Relaxed structures: La2NiSnO6

In La2NiSnO6, every La atom was replaced by Y, Ce or Sm. Each began in the structure of La2NiSnO6, and the atoms and the lattice relaxed within its symmetry.

Y2NiSnO6 (P4/mmm), spin-polarized, unstable to distortion according to a learned potential, relaxed in PBEsol (VASP):
{"group": "P4/mmm", "cell": {"a": 3.873, "c": 7.9}, "sites": [["Ni", "1c", 0.5, 0.5, 0], ["O", "2e", 0, 0.5, 0.5], ["O", "2f", 0, 0.5, 0], ["O", "2h", 0.5, 0.5, 0.2423], ["Sn", "1d", 0.5, 0.5, 0.5], ["Y", "2g", 0, 0, 0.205]]}
